Relaxed structures: SnSi4CGe4

In SnSi4CGe4, every Sn atom was replaced by Zr, Ta or Pb. Each began in the structure of SnSi4CGe4, and the atoms and the lattice relaxed within its symmetry.

SnSi4CGe4 (Imm2), relaxed in r2SCAN:
{"group": "Imm2", "cell": {"a": 3.805, "b": 3.863, "c": 27.297}, "sites": [["C", "2b", 0, 0.5, 0.6595], ["Ge", "2b", 0, 0.5, 0.0513], ["Ge", "2b", 0, 0.5, 0.2431], ["Ge", "2b", 0, 0.5, 0.449], ["Ge", "2b", 0, 0.5, 0.8458], ["Si", "2a", 0, 0, 0.0014], ["Si", "2a", 0, 0, 0.1925], ["Si", "2a", 0, 0, 0.3979], ["Si", "2a", 0, 0, 0.7946], ["Sn", "2a", 0, 0, 0.6149]]}

ZrSi4CGe4 (Imm2), unstable to distortion according to a learned potential, relaxed in PBE:
{"group": "Imm2", "cell": {"a": 3.693, "b": 3.937, "c": 28.067}, "sites": [["C", "2a", 0, 0, 0.661], ["Ge", "2a", 0, 0, 0.0492], ["Ge", "2a", 0, 0, 0.2413], ["Ge", "2a", 0, 0, 0.4465], ["Ge", "2a", 0, 0, 0.8438], ["Si", "2b", 0, 0.5, 0.0003], ["Si", "2b", 0, 0.5, 0.1882], ["Si", "2b", 0, 0.5, 0.3969], ["Si", "2b", 0, 0.5, 0.7941], ["Zr", "2b", 0, 0.5, 0.6287]]}

TaSi4CGe4 (Imm2), unstable to distortion according to a learned potential, relaxed in PBE:
{"group": "Imm2", "cell": {"a": 3.7, "b": 3.88, "c": 27.56}, "sites": [["C", "2b", 0, 0.5, 0.653], ["Ge", "2b", 0, 0.5, 0.0563], ["Ge", "2b", 0, 0.5, 0.2393], ["Ge", "2b", 0, 0.5, 0.4507], ["Ge", "2b", 0, 0.5, 0.8454], ["Si", "2a", 0, 0, 0.0053], ["Si", "2a", 0, 0, 0.1801], ["Si", "2a", 0, 0, 0.3997], ["Si", "2a", 0, 0, 0.7943], ["Ta", "2a", 0, 0, 0.6258]]}

PbSi4CGe4 (Imm2), relaxed in PBE:
{"group": "Imm2", "cell": {"a": 3.809, "b": 3.955, "c": 28.144}, "sites": [["C", "2a", 0, 0, 0.6648], ["Ge", "2a", 0, 0, 0.0469], ["Ge", "2a", 0, 0, 0.2444], ["Ge", "2a", 0, 0, 0.4462], ["Ge", "2a", 0, 0, 0.845], ["Pb", "2b", 0, 0.5, 0.6168], ["Si", "2b", 0, 0.5, 0.1953], ["Si", "2b", 0, 0.5, 0.3966], ["Si", "2b", 0, 0.5, 0.7955], ["Si", "2b", 0, 0.5, 0.9984]]}
